Relaxed structures: Sc5Sb4Se

Films of Sc5Sb4Se were cut with (001), (010) or (100) faces. Each has the bulk's composition, and bare surfaces. Indices refer to the conventional cell of the ordered crystal (Immm). On the cubic axes of the simpler crystal in which Se and Sb aren't told apart, (001) is of the type {110}, (010) is of the type {100} and (100) is of the type {110}. The in-plane lattice was held at the bulk's, and all atoms relaxed.

The (001) surface of Sc5Sb4Se (Immm), 10.1 Å film, relaxed in r2SCAN:
10
Lattice="4.0923 0 0 0 5.814 0 0 0 21.178" pbc="T T F"
Sb 2.046 0 6.35
Sc 2.046 2.907 6.698
Sc 0 0 8.511
Sb 0 2.907 8.589
Se 2.046 0 10.589
Sc 2.046 2.907 10.589
Sb 0 2.907 12.589
Sc 0 0 12.667
Sc 2.046 2.907 14.48
Sb 2.046 0 14.828

The (001) surface of Sc5Sb4Se (Immm), 10.1 Å film, relaxed in PBEsol:
10
Lattice="4.0349 0 0 0 5.7391 0 0 0 21.178" pbc="T T F"
Sb 2.017 0 6.384
Sc 2.017 2.87 6.726
Sc 0 0 8.594
Sb 0 2.87 8.609
Se 2.017 0 10.589
Sc 2.017 2.87 10.589
Sc 0 0 12.584
Sb 0 2.87 12.569
Sc 2.017 2.87 14.452
Sb 2.017 0 14.794

The (010) surface of Sc5Sb4Se (Immm), 8.6 Å film, relaxed in r2SCAN:
30
Lattice="20.5507 0 0 0 4.0923 0 0 0 18.7391" pbc="T T F"
Sb 4.031 0 6.282
Sb 8.227 0 6.348
Sb 12.323 0 6.348
Sb 16.519 0 6.282
Se 0 0 6.477
Sc 1.999 2.046 6.597
Sc 6.147 2.046 6.56
Sc 14.404 2.046 6.56
Sc 18.552 2.046 6.597
Sc 10.275 2.046 6.692
Sc 0 0 9.37
Sc 4.126 0 9.37
Sc 8.269 0 9.37
Sc 12.281 0 9.37
Sc 16.425 0 9.37
Sb 2.055 2.046 9.37
Sb 6.198 2.046 9.37
Se 10.275 2.046 9.37
Sb 14.353 2.046 9.37
Sb 18.496 2.046 9.37
Sc 10.275 2.046 12.047
Sc 1.999 2.046 12.142
Sc 18.552 2.046 12.142
Sc 6.147 2.046 12.179
Sc 14.404 2.046 12.179
Se 0 0 12.262
Sb 8.227 0 12.391
Sb 12.323 0 12.391
Sb 4.031 0 12.457
Sb 16.519 0 12.457

The (010) surface of Sc5Sb4Se (Immm), 8.6 Å film, relaxed in PBEsol:
30
Lattice="20.2889 0 0 0 4.0349 0 0 0 18.7391" pbc="T T F"
Sb 3.974 0 6.324
Sb 16.315 0 6.324
Sb 8.119 0 6.378
Sb 12.17 0 6.378
Se 0 0 6.509
Sc 1.942 2.017 6.624
Sc 6.058 2.017 6.588
Sc 14.231 2.017 6.588
Sc 18.347 2.017 6.624
Sc 10.144 2.017 6.727
Sc 0 0 9.37
Sc 4.084 0 9.37
Sc 8.192 0 9.37
Sc 12.097 0 9.37
Sc 16.205 0 9.37
Sb 2.037 2.017 9.37
Sb 6.132 2.017 9.37
Se 10.144 2.017 9.37
Sb 14.157 2.017 9.37
Sb 18.252 2.017 9.37
Sc 10.144 2.017 12.012
Sc 1.942 2.017 12.116
Sc 18.347 2.017 12.116
Se 0 0 12.23
Sc 6.058 2.017 12.152
Sc 14.231 2.017 12.152
Sb 3.974 0 12.415
Sb 8.119 0 12.361
Sb 12.17 0 12.361
Sb 16.315 0 12.415

The (100) surface of Sc5Sb4Se (Immm), 8.1 Å film, relaxed in r2SCAN:
40
Lattice="5.814 0 0 0 20.5507 0 0 0 19.0524" pbc="T T F"
Sb 0 2.047 6.185
Sb 0 6.273 6.195
Sb 0 14.278 6.195
Sb 0 18.504 6.185
Se 0 10.275 6.577
Sc 2.907 6.192 6.71
Sc 2.907 14.359 6.71
Sc 2.907 1.998 6.772
Sc 2.907 18.553 6.772
Sc 2.907 10.275 6.862
Sc 0 0 8.238
Sc 0 4.146 8.233
Sc 0 16.405 8.233
Sc 0 8.255 8.335
Sc 0 12.296 8.335
Se 2.907 0 8.524
Sb 2.907 4.113 8.588
Sb 2.907 16.437 8.588
Sb 2.907 8.214 8.679
Sb 2.907 12.337 8.679
Sb 0 2.062 10.373
Sb 0 18.489 10.373
Sb 0 6.162 10.464
Se 0 10.275 10.529
Sb 0 14.389 10.464
Sc 2.907 2.021 10.718
Sc 2.907 18.53 10.718
Sc 2.907 6.129 10.82
Sc 2.907 10.275 10.815
Sc 2.907 14.422 10.82
Sc 0 0 12.191
Sc 0 4.084 12.342
Sc 0 8.277 12.281
Sc 0 12.273 12.281
Sc 0 16.467 12.342
Se 2.907 0 12.476
Sb 2.907 4.002 12.857
Sb 2.907 8.228 12.867
Sb 2.907 12.322 12.867
Sb 2.907 16.548 12.857

The (100) surface of Sc5Sb4Se (Immm), 8.1 Å film, relaxed in PBEsol:
40
Lattice="5.7391 0 0 0 20.2889 0 0 0 19.0524" pbc="T T F"
Sb 0 2.004 6.226
Sb 0 6.178 6.229
Sb 0 14.111 6.229
Sb 0 18.285 6.226
Se 0 10.144 6.556
Sc 2.87 6.091 6.732
Sc 2.87 14.198 6.732
Sc 2.87 1.956 6.836
Sc 2.87 18.333 6.836
Sc 2.87 10.144 6.858
Sc 0 0 8.301
Sc 0 4.081 8.261
Sc 0 8.179 8.348
Sc 0 12.11 8.348
Sc 0 16.208 8.261
Se 2.87 0 8.606
Sb 2.87 4.06 8.635
Sb 2.87 16.229 8.635
Sb 2.87 8.1 8.678
Sb 2.87 12.189 8.678
Sb 0 2.044 10.374
Sb 0 6.085 10.418
Se 0 10.144 10.446
Sb 0 14.204 10.418
Sb 0 18.245 10.374
Sc 2.87 1.966 10.704
Sc 2.87 18.323 10.704
Sc 2.87 6.063 10.791
Sc 2.87 10.144 10.752
Sc 2.87 14.226 10.791
Sc 0 0 12.195
Sc 0 8.189 12.217
Sc 0 12.1 12.217
Sc 0 4.054 12.321
Sc 0 16.235 12.321
Se 2.87 0 12.497
Sb 2.87 3.967 12.823
Sb 2.87 8.14 12.826
Sb 2.87 12.149 12.826
Sb 2.87 16.322 12.823
